Relaxed structures: TiNbRu2

One point defect at a time was put into TiNbRu2: Ti vacancy; Ru-on-Ti antisite; Nb vacancy. The perfect cell has 32 atoms. Its lattice was held, and the atoms relaxed.

A neutral Ti vacancy in TiNbRu2 (Fm-3m), 32-atom cell, relaxed in PBE (Quantum ESPRESSO):
{"group": "Fm-3m", "cell": {"a": 12.521}, "sites": [["Nb", "8c", 0.25, 0.25, 0.25], ["Nb", "24e", 0, 0, 0.2441], ["Ru", "32f", 0.1237, 0.1237, 0.3763], ["Ru", "32f", 0.1249, 0.1249, 0.1249], ["Ti", "4b", 0, 0, 0.5], ["Ti", "24d", 0, 0.25, 0.25]]}

A neutral Ru-on-Ti antisite in TiNbRu2 (Fm-3m), 32-atom cell, relaxed in PBE (Quantum ESPRESSO):
{"group": "Fm-3m", "cell": {"a": 12.521}, "sites": [["Nb", "8c", 0.25, 0.25, 0.25], ["Nb", "24e", 0, 0, 0.2378], ["Ru", "4a", 0, 0, 0], ["Ru", "32f", 0.1233, 0.1233, 0.3767], ["Ru", "32f", 0.1307, 0.1307, 0.1307], ["Ti", "4b", 0, 0, 0.5], ["Ti", "24d", 0, 0.25, 0.25]]}

A neutral Nb vacancy in TiNbRu2 (Fm-3m), 32-atom cell, relaxed in PBE (Quantum ESPRESSO):
{"group": "Fm-3m", "cell": {"a": 12.521}, "sites": [["Nb", "4a", 0, 0, 0], ["Nb", "24d", 0, 0.25, 0.25], ["Ru", "32f", 0.124, 0.124, 0.124], ["Ru", "32f", 0.1249, 0.1249, 0.3751], ["Ti", "8c", 0.25, 0.25, 0.25], ["Ti", "24e", 0, 0, 0.2585]]}
